Relaxed structures: Hf2NbGe2

In Hf2NbGe2, a fraction x of the Nb atoms was replaced by V. Every composition used one cell of 10 atoms with 2 of these sites, and the atoms and the lattice relaxed.

Hf2NbGe2 (P4/mbm), relaxed in mBEEF (VASP):
{"group": "P4/mbm", "cell": {"a": 6.865, "c": 3.717}, "sites": [["Ge", "4h", 0.1282, 0.3718, 0.5], ["Hf", "4g", 0.1747, 0.6747, 0], ["Nb", "2b", 0, 0, 0.5]]}

Hf4NbVGe4 (P4/m), relaxed in PBEsol (our DFT code):
{"group": "P4/m", "cell": {"a": 6.783, "c": 3.75}, "sites": [["Ge", "4k", 0.1272, 0.3633, 0.5], ["Hf", "4j", 0.1733, 0.6728, 0], ["Nb", "1d", 0.5, 0.5, 0.5], ["V", "1b", 0, 0, 0.5]]}

Hf4NbVGe4 (P4/m), relaxed in mBEEF (VASP):
{"group": "P4/m", "cell": {"a": 6.779, "c": 3.747}, "sites": [["Ge", "4k", 0.1273, 0.3633, 0.5], ["Hf", "4j", 0.1731, 0.6734, 0], ["Nb", "1d", 0.5, 0.5, 0.5], ["V", "1b", 0, 0, 0.5]]}

Hf4NbVGe4 (P4/m), relaxed in HSE06 (our DFT code):
{"group": "P4/m", "cell": {"a": 6.813, "c": 3.791}, "sites": [["Ge", "4k", 0.1276, 0.3652, 0.5], ["Hf", "4j", 0.1727, 0.6758, 0], ["Nb", "1d", 0.5, 0.5, 0.5], ["V", "1b", 0, 0, 0.5]]}

Hf2VGe2 (P4/mbm), relaxed in mBEEF (VASP):
{"group": "P4/mbm", "cell": {"a": 6.665, "c": 3.768}, "sites": [["Ge", "4h", 0.1326, 0.3674, 0.5], ["Hf", "4g", 0.1737, 0.6737, 0], ["V", "2b", 0, 0, 0.5]]}
